Relaxed structures: GaAlN2

One point defect at a time was put into GaAlN2: N vacancy (site 2 of 6); N vacancy (site 4 of 6); Ga vacancy (site 1 of 3). The perfect cell has 24 atoms. Its lattice was held, and the atoms relaxed.

GaAlN2 (Cm), relaxed in PBEsol (VASP):
{"group": "Cm", "cell": {"a": 16.338, "b": 3.147, "c": 5.093, "beta": 90.0}, "sites": [["Al", "2a", 0.2792, 0.5, 0.9972], ["Al", "2a", 0.3891, 0.5, 0.4969], ["Al", "2a", 0.4427, 0, 0.9969], ["Ga", "2a", 0.0539, 0.5, 0.4998], ["Ga", "2a", 0.1113, 0, 0.9994], ["Ga", "2a", 0.2239, 0, 0.499], ["N", "2a", 0.0526, 0.5, 0.8816], ["N", "2a", 0.1114, 0, 0.3806], ["N", "2a", 0.2251, 0, 0.883], ["N", "2a", 0.2805, 0.5, 0.3703], ["N", "2a", 0.3891, 0.5, 0.873], ["N", "2a", 0.4413, 0, 0.3723]]}

A neutral N vacancy (site 2 of 6) in GaAlN2 (Cm), 24-atom cell, spin-polarized, relaxed in PBEsol (VASP):
23
Lattice="-0.0001 -3.1471 5.0929 0.0001 -3.1471 -5.0929 8.169 1.5735 -0.0002" pbc="T T T"
N 1.814 -3.148 -4.447
Al 1.812 -3.143 -2.533
Ga 7.25 -3.09 -2.521
Ga 4.592 -1.565 -2.505
N 0.96 -4.717 -1.896
N 3.601 -3.142 -1.885
N 0.946 -1.578 -1.894
Ga 6.353 -1.576 -0.058
Al 0.935 -4.72 0.016
Ga 6.347 -4.723 -0.008
Al 3.612 -3.151 0.019
Al 0.934 -1.576 0.018
Al 3.61 0.006 0.019
N 4.504 -4.721 0.619
N 1.815 -3.148 0.647
N 7.298 -3.149 0.596
N 4.499 -1.573 0.578
N 7.296 -0.003 0.596
Ga 4.519 -1.571 2.542
Al 1.803 -3.152 2.56
Ga 7.239 -3.209 2.569
N 6.348 -1.573 3.148
N 3.591 -3.144 3.209

A neutral N vacancy (site 4 of 6) in GaAlN2 (Cm), 24-atom cell, spin-polarized, relaxed in PBEsol (VASP):
23
Lattice="-0.0001 -3.1471 5.0929 0.0001 -3.1471 -5.0929 8.169 1.5735 -0.0002" pbc="T T T"
N 1.828 -3.147 -4.45
Ga 7.286 -3.142 -2.553
Al 1.853 -3.138 -2.543
Ga 4.43 -1.666 -2.491
N 0.98 -4.709 -1.905
N 0.963 -1.578 -1.908
N 6.323 -1.586 -1.944
Al 0.947 -4.721 0.007
Ga 6.358 -4.719 -0.003
Al 0.945 -1.572 0.003
Ga 6.356 -1.576 -0.001
Al 3.617 -0.001 -0.002
Al 3.638 -3.149 0.081
N 4.5 -4.73 0.592
N 1.827 -3.146 0.623
N 7.322 -3.148 0.597
N 4.499 -1.567 0.594
N 7.322 -0.001 0.594
Ga 7.257 -3.153 2.539
Al 1.824 -3.147 2.557
Ga 4.444 -1.486 2.606
N 6.338 -1.563 3.148
N 3.584 -3.147 3.196

A neutral Ga vacancy (site 1 of 3) in GaAlN2 (Cm), 24-atom cell, spin-polarized, relaxed in PBEsol (VASP):
23
Lattice="-0.0001 -3.1471 5.0929 0.0001 -3.1471 -5.0929 8.169 1.5735 -0.0002" pbc="T T T"
N 1.816 -3.142 -4.442
Al 1.807 -3.152 -2.543
Ga 4.505 -1.567 -2.548
N 1.114 -4.726 -1.869
N 3.603 -3.138 -1.885
N 0.984 -1.581 -1.889
N 6.268 -1.392 -1.873
Al 0.938 -4.724 -0.021
Ga 6.348 -4.71 0.029
Al 3.598 -3.149 0.016
Al 0.963 -1.573 0.036
Ga 6.34 -1.581 0.036
Al 3.603 0.006 0.015
N 7.311 0.001 0.47
N 4.486 -4.714 0.603
N 1.81 -3.157 0.641
N 7.316 -3.146 0.587
N 4.476 -1.576 0.608
Al 1.778 -3.152 2.538
Ga 7.358 -3.152 2.518
Ga 4.491 -1.576 2.551
N 3.552 -3.146 3.209
N 6.274 -1.744 3.209
